Relaxed structures: Pt3Ag

In Pt3Ag, every Pt atom was replaced by Ni, Ru, Pd or Ir. Each began in the structure of Pt3Ag, and the atoms and the lattice relaxed within its symmetry.

Pd3Ag (Cmmm), relaxed in PBEsol (VASP):
{"group": "Cmmm", "cell": {"a": 5.497, "b": 7.946, "c": 2.745}, "sites": [["Ag", "2d", 0, 0, 0.5], ["Pd", "2c", 0, 0.5, 0.5], ["Pd", "4e", 0.25, 0.25, 0]]}

Ir3Ag (Cmmm), relaxed in PBEsol (VASP):
{"group": "Cmmm", "cell": {"a": 5.48, "b": 7.844, "c": 2.712}, "sites": [["Ag", "2d", 0, 0, 0.5], ["Ir", "2c", 0, 0.5, 0.5], ["Ir", "4e", 0.25, 0.25, 0]]}

Ir3Ag (Cmmm), held on the lattice of Pt3Ag, relaxed in PBEsol (VASP):
{"group": "Cmmm", "cell": {"a": 5.561, "b": 7.991, "c": 2.748}, "sites": [["Ag", "2d", 0, 0, 0.5], ["Ir", "2c", 0, 0.5, 0.5], ["Ir", "4e", 0.25, 0.25, 0]]}
